Crystal record: Eu2ZnP2 (Cmc21)

The starting structure is Materials Project mp-1078980.

VASP relaxed the atoms and the lattice in PBE+U, with PBE PAW potentials (P, Zn, Eu), a 520 eV cutoff, Gaussian smearing of 0.1 eV, U = 6 eV on Eu f and 6×4×6 k-points along the computed cell's own vectors. The spins are collinear and spin–orbit coupling is left out, so no moment has an orbital part. An atom's moment is the part within a sphere round it, so the atoms' moments needn't add up to the cell's. In a test, a search of spin orders like the one below ended with antiparallel spins for three in four known antiferromagnets, and with parallel ones for seven in eight ferromagnets.

Computing times, on virtual CPUs of a shared Intel Xeon server
Method | k-points | Work | Runs | Total CPU time
PBE+U (VASP) | 6×4×6 | 1 cell of 10 atoms, relaxed | 8 | 49 h
A total includes any relaxation, mostly from another method's geometry, and further runs for band edges, spin states, other properties or references, whose cells and meshes can differ.

The PBE+U formation energy is against the pure elements, each relaxed by the same method, and has no fitted corrections. In a test on known compounds, such values lay typically 0.05 eV per atom from measured enthalpies, and over 0.18 in one case of ten. It doesn't show whether the crystal is stable against other compounds.

The crystal is orthorhombic (Cmc21). Its 10-atom cell in JSON:
{"lattice_angstrom": [[4.1845, 0.0, 0.0], [0.0, 0.0, 7.3736], [2.0922, -7.9802, 0.0]], "species": ["P", "P", "P", "P", "Zn", "Zn", "Eu", "Eu", "Eu", "Eu"], "fractional": [[0.0609, 0.9999, 0.8783], [0.9391, 0.4999, 0.1217], [0.3326, 0.0726, 0.3347], [0.6674, 0.5726, 0.6653], [0.094, 0.651, 0.8119], [0.906, 0.151, 0.1881], [0.2943, 0.4642, 0.4113], [0.7057, 0.9642, 0.5887], [0.4642, 0.7991, 0.0715], [0.5358, 0.2991, 0.9285]]}

Spin moments in μB, in the same order of atoms:
PBE+U: −0.06 −0.06 −0.04 −0.04 0.00 0.00 6.73 6.73 6.71 6.71

Property | Method and value
Net spin moment of the 10-atom cell | PBE+U gives 28.00 μB
Formation energy | PBE+U gives −0.975 eV/atom
Volume | PBE+U gives 24.62 Å³ per atom

In PBE+U the state given has parallel spins, and no gap or one of under 0.1 eV. Its spins started with sizes of 7 μB on Eu. The crystal was first relaxed from a start with parallel spins, and two other patterns of signs were then tried at that geometry. The first state is the one given. The nearest other had antiparallel spins that cancel, and lay 2 meV per atom of Eu above it. So small a difference leaves the true order open. The relaxation kept the symmetry of the atoms and their starting spins. Any distortions of under 0.02 Å were then averaged out.

The measured lattice constant a is 4.1777 Å (Wang et al., 2013; one of 2 reports), while PBE+U gives 4.184 Å. The measured lattice constant c is 7.3008 Å (Wang et al., 2013; one of 2 reports), while PBE+U gives 7.374 Å. The measured lattice constant b is 15.925 Å (Wang et al., 2013; one of 2 reports), while PBE+U gives 15.960 Å.